Relaxed structures: Ni3In

Shear strain was applied to Ni3In between [110] and [001]. The strain is the decrease of the right angle between them, in hundredths of a radian. Only the atoms relaxed in the strained cells.

Ni3In (Pm-3m), spin-polarized, relaxed in rVV10 (our DFT code):
{"group": "Pm-3m", "cell": {"a": 3.764}, "sites": [["In", "1a", 0, 0, 0], ["Ni", "3c", 0, 0.5, 0.5]]}

Ni3In (Pm-3m), spin-polarized, relaxed in TPSS (VASP):
{"group": "Pm-3m", "cell": {"a": 3.7}, "sites": [["In", "1a", 0, 0, 0], ["Ni", "3c", 0, 0.5, 0.5]]}

Ni3In (Pm-3m), spin-polarized, relaxed in HISS (our DFT code):
{"group": "Pm-3m", "cell": {"a": 3.711}, "sites": [["In", "1a", 0, 0, 0], ["Ni", "3c", 0, 0.5, 0.5]]}

Ni3In (Pm-3m), +1.8% shear strain between [110] and [001], spin-polarized, relaxed in r2SCAN (our DFT code):
{"group": "C2/m", "cell": {"a": 5.231, "b": 5.231, "c": 3.699, "beta": 91.03}, "sites": [["In", "2a", 0, 0, 0], ["Ni", "2b", 0, 0.5, 0], ["Ni", "4f", 0.25, 0.25, 0.5]]}

Ni3In (Pm-3m), +1.8% shear strain between [110] and [001], spin-polarized, relaxed in PBEsol (GPAW):
{"group": "C2/m", "cell": {"a": 5.207, "b": 5.207, "c": 3.682, "beta": 91.03}, "sites": [["In", "2a", 0, 0, 0], ["Ni", "2b", 0, 0.5, 0], ["Ni", "4f", 0.25, 0.25, 0.5]]}

Ni3In (Pm-3m), +1.8% shear strain between [110] and [001], spin-polarized, relaxed in rVV10 (our DFT code):
{"group": "C2/m", "cell": {"a": 5.322, "b": 5.322, "c": 3.763, "beta": 91.03}, "sites": [["In", "2a", 0, 0, 0], ["Ni", "2b", 0, 0.5, 0], ["Ni", "4f", 0.25, 0.25, 0.5]]}

Ni3In (Pm-3m), +1.8% shear strain between [110] and [001], spin-polarized, relaxed in TPSS (VASP):
{"group": "C2/m", "cell": {"a": 5.233, "b": 5.232, "c": 3.7, "beta": 91.03}, "sites": [["In", "2a", 0, 0, 0], ["Ni", "2b", 0, 0.5, 0], ["Ni", "4f", 0.25, 0.25, 0.5]]}

Ni3In (Pm-3m), +1.8% shear strain between [110] and [001], spin-polarized, relaxed in HISS (our DFT code) (doubtful):
{"group": "C2/m", "cell": {"a": 5.249, "b": 5.248, "c": 3.711, "beta": 91.03}, "sites": [["In", "2a", 0, 0, 0], ["Ni", "2b", 0, 0.5, 0], ["Ni", "4f", 0.25, 0.25, 0.5]]}

Ni3In (Pm-3m), +1.8% shear strain between [110] and [001], spin-polarized, relaxed in HSE06 (our DFT code):
{"group": "C2/m", "cell": {"a": 5.268, "b": 5.268, "c": 3.725, "beta": 91.03}, "sites": [["In", "2a", 0, 0, 0], ["Ni", "2b", 0, 0.5, 0], ["Ni", "4f", 0.25, 0.25, 0.5]]}

Ni3In (Pm-3m), +1.8% shear strain between [110] and [001], spin-polarized, relaxed in LDA (CP2K):
{"group": "C2/m", "cell": {"a": 5.163, "b": 5.163, "c": 3.651, "beta": 91.03}, "sites": [["In", "2a", 0, 0, 0], ["Ni", "2b", 0, 0.5, 0], ["Ni", "4f", 0.25, 0.25, 0.5]]}

Ni3In (Pm-3m), +3.6% shear strain between [110] and [001], spin-polarized, relaxed in r2SCAN (our DFT code):
{"group": "C2/m", "cell": {"a": 5.232, "b": 5.231, "c": 3.699, "beta": 92.06}, "sites": [["In", "2a", 0, 0, 0], ["Ni", "2b", 0, 0.5, 0], ["Ni", "4f", 0.25, 0.25, 0.5]]}

Ni3In (Pm-3m), +3.6% shear strain between [110] and [001], spin-polarized, relaxed in PBEsol (GPAW):
{"group": "C2/m", "cell": {"a": 5.207, "b": 5.207, "c": 3.682, "beta": 92.06}, "sites": [["In", "2a", 0, 0, 0], ["Ni", "2b", 0, 0.5, 0], ["Ni", "4f", 0.25, 0.25, 0.5]]}

Ni3In (Pm-3m), +3.6% shear strain between [110] and [001], spin-polarized, relaxed in rVV10 (our DFT code):
{"group": "C2/m", "cell": {"a": 5.323, "b": 5.322, "c": 3.764, "beta": 92.06}, "sites": [["In", "2a", 0, 0, 0], ["Ni", "2b", 0, 0.5, 0], ["Ni", "4f", 0.25, 0.25, 0.5]]}

Ni3In (Pm-3m), +3.6% shear strain between [110] and [001], spin-polarized, relaxed in TPSS (VASP):
{"group": "C2/m", "cell": {"a": 5.233, "b": 5.232, "c": 3.7, "beta": 92.06}, "sites": [["In", "2a", 0, 0, 0], ["Ni", "2b", 0, 0.5, 0], ["Ni", "4f", 0.25, 0.25, 0.5]]}

Ni3In (Pm-3m), +3.6% shear strain between [110] and [001], spin-polarized, relaxed in LDA (CP2K):
{"group": "C2/m", "cell": {"a": 5.163, "b": 5.163, "c": 3.651, "beta": 92.06}, "sites": [["In", "2a", 0, 0, 0], ["Ni", "2b", 0, 0.5, 0], ["Ni", "4f", 0.25, 0.25, 0.5]]}

Ni3In (Pm-3m), +5.4% shear strain between [110] and [001], spin-polarized, relaxed in r2SCAN (our DFT code):
{"group": "C2/m", "cell": {"a": 5.233, "b": 5.231, "c": 3.7, "beta": 93.09}, "sites": [["In", "2a", 0, 0, 0], ["Ni", "2b", 0, 0.5, 0], ["Ni", "4f", 0.25, 0.25, 0.5]]}

Ni3In (Pm-3m), +5.4% shear strain between [110] and [001], spin-polarized, relaxed in PBEsol (GPAW):
{"group": "C2/m", "cell": {"a": 5.208, "b": 5.207, "c": 3.683, "beta": 93.09}, "sites": [["In", "2a", 0, 0, 0], ["Ni", "2b", 0, 0.5, 0], ["Ni", "4f", 0.25, 0.25, 0.5]]}

Ni3In (Pm-3m), +5.4% shear strain between [110] and [001], spin-polarized, relaxed in rVV10 (our DFT code):
{"group": "C2/m", "cell": {"a": 5.324, "b": 5.322, "c": 3.765, "beta": 93.09}, "sites": [["In", "2a", 0, 0, 0], ["Ni", "2b", 0, 0.5, 0], ["Ni", "4f", 0.25, 0.25, 0.5]]}

Ni3In (Pm-3m), +5.4% shear strain between [110] and [001], spin-polarized, relaxed in TPSS (VASP):
{"group": "C2/m", "cell": {"a": 5.234, "b": 5.232, "c": 3.701, "beta": 93.09}, "sites": [["In", "2a", 0, 0, 0], ["Ni", "2b", 0, 0.5, 0], ["Ni", "4f", 0.25, 0.25, 0.5]]}

Ni3In (Pm-3m), +5.4% shear strain between [110] and [001], spin-polarized, relaxed in HISS (our DFT code) (doubtful):
{"group": "C2/m", "cell": {"a": 5.25, "b": 5.248, "c": 3.713, "beta": 93.09}, "sites": [["In", "2a", 0, 0, 0], ["Ni", "2b", 0, 0.5, 0], ["Ni", "4f", 0.25, 0.25, 0.5]]}

Ni3In (Pm-3m), +5.4% shear strain between [110] and [001], spin-polarized, relaxed in HSE06 (our DFT code):
{"group": "C2/m", "cell": {"a": 5.27, "b": 5.268, "c": 3.726, "beta": 93.09}, "sites": [["In", "2a", 0, 0, 0], ["Ni", "2b", 0, 0.5, 0], ["Ni", "4f", 0.25, 0.25, 0.5]]}

Ni3In (Pm-3m), +5.4% shear strain between [110] and [001], spin-polarized, relaxed in LDA (CP2K):
{"group": "C2/m", "cell": {"a": 5.164, "b": 5.163, "c": 3.652, "beta": 93.09}, "sites": [["In", "2a", 0, 0, 0], ["Ni", "2b", 0, 0.5, 0], ["Ni", "4f", 0.25, 0.25, 0.5]]}
